Relaxed structures: LaTaO4

Films of LaTaO4 were cut with (001) or (101) faces. Each has the bulk's composition, and bare surfaces. Indices refer to the conventional cell of the ordered crystal (I41/a). The in-plane lattice was held at the bulk's, and all atoms relaxed.

LaTaO4 (I41/a), relaxed in HSE06 (VASP):
{"group": "I4_1/a", "origin": 2, "cell": {"a": 5.402, "c": 11.599}, "sites": [["La", "4b", 0, 0.25, 0.625], ["O", "16f", 0.1614, 0.0068, 0.2113], ["Ta", "4a", 0, 0.25, 0.125]]}

The (001) surface of LaTaO4 (I41/a), 11.5 Å film, relaxed in HSE06 (VASP):
24
Lattice="5.4019 0 0 0 5.4019 0 0 0 23.6198" pbc="T T F"
O 4.413 1.143 6.587
O 0.989 4.259 6.587
La 2.701 2.701 7.47
Ta 0 0 7.614
O 1.339 1.055 8.491
O 4.063 4.347 8.491
O 4.089 1.724 9.345
O 1.313 3.678 9.345
Ta 0 2.701 10.279
La 2.701 0 10.379
O 0.845 1.41 11.319
O 4.557 3.992 11.319
O 3.546 1.41 12.301
O 1.856 3.992 12.301
La 0 0 13.241
Ta 2.701 2.701 13.341
O 1.388 1.724 14.275
O 4.014 3.678 14.275
O 4.04 1.055 15.128
O 1.362 4.347 15.128
Ta 2.701 0 16.006
La 0 2.701 16.15
O 1.712 1.143 17.033
O 3.69 4.259 17.033

The (101) surface of LaTaO4 (I41/a), 9.7 Å film, relaxed in HSE06 (VASP):
24
Lattice="6.9443 0.0155 0 -2.1121 4.9719 0 0 0 21.5748" pbc="T T F"
O 0.412 4.157 6.404
La 3.586 1.35 6.753
O 5.871 1.582 6.958
O 4.023 3.653 7.261
Ta 0.028 2.879 7.663
O 1.67 2.011 7.985
O 3.993 0.129 8.677
Ta 3.616 4.4 8.888
O -0.688 3.668 9.237
O -0.29 0.831 9.741
O 3.536 2.956 10.054
La 2.119 0.894 10.23
La 5.607 2.388 11.345
O 4.19 0.326 11.52
O 1.071 2.436 11.833
O -0.642 4.57 12.338
Ta 1.998 3.854 12.687
O 3.734 3.154 12.897
O 6.056 1.271 13.59
Ta 0.754 0.388 13.912
O 1.591 4.601 14.314
O 1.855 1.7 14.617
La 4.14 1.932 14.822
O 5.202 4.097 15.171

The (101) surface of LaTaO4 (I41/a), 9.7 Å film, relaxed in vdW-DF2 (SIESTA):
24
Lattice="7.1787 0.0461 0 -2.1618 5.0887 0 0 0 21.5748" pbc="T T F"
O 0.544 4.395 6.29
La 3.758 1.511 6.657
O 6.105 1.852 6.739
O 4.121 3.903 7.219
Ta 0.105 3.047 7.525
O 1.739 2.103 7.897
O 4.133 0.287 8.66
Ta 3.686 4.555 8.91
O -0.576 3.741 9.194
O -0.287 0.793 9.748
O 3.653 3.043 10.055
La 2.179 0.928 10.216
La 5.822 2.471 11.359
O 4.348 0.356 11.52
O 1.11 2.56 11.827
O -0.764 4.701 12.38
Ta 2.153 3.933 12.665
O 3.868 3.112 12.914
O 6.262 1.296 13.678
Ta 0.717 0.306 14.05
O 1.718 4.585 14.356
O 1.896 1.547 14.836
La 4.243 1.888 14.918
O 5.295 4.093 15.284
